Relaxed structures: NiW

Films of NiW with (110) faces were cut to different thicknesses. Each has the bulk's composition, and bare surfaces. The in-plane lattice was held at the bulk's, and all atoms relaxed.

The (110) surface of NiW (P4/mmm), 11.2 Å film, relaxed in PBEsol:
12
Lattice="3.6896 0 0 0 3.7471 0 0 0 22.3677" pbc="T T F"
W 0 1.874 6.567
Ni 1.845 0 6.671
W 0 0 8.322
Ni 1.845 1.874 8.42
Ni 1.845 0 10.259
W 0 1.874 10.265
W 0 0 12.103
Ni 1.845 1.874 12.108
Ni 1.845 0 13.948
W 0 1.874 14.045
Ni 1.845 1.874 15.697
W 0 0 15.801
